K4NiCr2O6 (C2/m)

The starting structure is that of K4Ni3O6 (C2/m), with the Ni on one of its sites replaced by Cr.

VASP relaxed the atoms and the lattice in PBE+U, with PBE PAW potentials (O, K_sv, Cr_pv, Ni_pv), a 520 eV cutoff, Gaussian smearing of 0.05 eV, U = 3.7 eV on Cr d, U = 6.2 eV on Ni d and 4×3×3 k-points along the computed cell's own vectors. r2SCAN was run once at that geometry, with no U, from the same starting spins. Its potential for Cr has the 3p shell in the core. The spins are collinear and spin–orbit coupling is left out, so no moment has an orbital part. An atom's moment is the part within a sphere round it, so the atoms' moments needn't add up to the cell's. In a test, such moments on V to Ni lay typically 0.2 to 0.4 μB from measured ordered moments. In a test, a search of spin orders like the one below ended with antiparallel spins for three in four known antiferromagnets, and with parallel ones for seven in eight ferromagnets.

Computing times, on virtual CPUs of a shared server
Method | k-points | Work | Runs | Total CPU time
PBE+U (VASP) | 4×3×3 | 1 cell of 26 atoms, relaxed | 11 | 40 h
r2SCAN (VASP) | 4×3×3 | 1 cell of 26 atoms, fixed geometry | 1 | 2.9 h
A total includes any relaxation, mostly from another method's geometry, and further runs for band edges, spin states, other properties or references, whose cells and meshes can differ.

A machine-learned potential finds that the relaxed structure, once disturbed, distorts and gains about 13 meV per atom or more. The PBE+U formation energy is against the pure elements, each relaxed by the same method but with no U on Cr or Ni. It includes the fitted corrections of Wang et al. (2021) that the Materials Project uses: −0.687 eV for each O, −1.999 eV for each Cr and −2.541 eV for each Ni. In a test on known compounds, such values lay typically 0.05 eV per atom from measured enthalpies, and over 0.18 in one case of ten. It doesn't show whether the crystal is stable against other compounds.

The crystal is monoclinic (C2/m). Its 26-atom cell in JSON:
{"lattice_angstrom": [[0.0, 6.2948, 0.0], [0.2291, 0.0, -8.1084], [-9.1999, 0.0, 0.0849]], "species": ["O", "O", "O", "O", "O", "O", "O", "O", "O", "O", "O", "O", "K", "K", "K", "K", "K", "K", "K", "K", "Cr", "Cr", "Cr", "Cr", "Ni", "Ni"], "fractional": [[0.7044, 0.1593, 0.567], [0.2956, 0.1593, 0.567], [0.2956, 0.8407, 0.433], [0.7044, 0.8407, 0.433], [0.7035, 0.5, 0.5], [0.2965, 0.5, 0.5], [0.2044, 0.1593, 0.067], [0.7956, 0.1593, 0.067], [0.7956, 0.8407, 0.933], [0.2044, 0.8407, 0.933], [0.2035, 0.5, 0.0], [0.7965, 0.5, 0.0], [0.0, 0.6295, 0.3368], [0.0, 0.3705, 0.6632], [0.0, 0.0876, 0.3459], [0.0, 0.9124, 0.6541], [0.5, 0.6295, 0.8368], [0.5, 0.3705, 0.1632], [0.5, 0.0876, 0.8459], [0.5, 0.9124, 0.1541], [0.0, 0.3261, 0.0332], [0.0, 0.6739, 0.9668], [0.5, 0.3261, 0.5332], [0.5, 0.6739, 0.4668], [0.0, 0.0, 0.0], [0.5, 0.0, 0.5]]}

Spin moments in μB, in the same order of atoms:
PBE+U: 0.04 0.04 −0.04 −0.04 0.00 0.00 −0.04 −0.04 0.04 0.04 0.00 0.00 0.00 0.00 0.00 0.00 0.00 0.00 0.00 0.00 2.87 −2.87 −2.87 2.87 0.00 0.00
r2SCAN: 0.02 0.02 −0.02 −0.02 0.00 0.00 −0.02 −0.02 0.02 0.02 0.00 0.00 0.00 0.00 0.00 0.00 0.00 0.00 0.00 0.00 2.77 −2.77 −2.77 2.77 0.00 0.00

Property | Method and value
Net spin moment of the 26-atom cell | PBE+U gives 0.00 μB, r2SCAN gives 0.00 μB
Formation energy | PBE+U gives −1.642 eV/atom
Volume | PBE+U gives 18.06 Å³ per atom

In PBE+U the state given has antiparallel spins that cancel, and a gap at the computed k-points. Its spins started with sizes of 4 μB on Cr. The cell was doubled to hold this order. The crystal was first relaxed from a start with parallel spins, and two other patterns of signs were then tried at that geometry. The lower lay 170 meV per atom of Cr below the first state, so it was relaxed in its turn and is the one given. The first had parallel spins, with a net moment of 12.00 μB for this cell. An order that wasn't tried may lie lower. The relaxation kept the symmetry of the atoms and their starting spins. Any distortions of under 0.02 Å were then averaged out.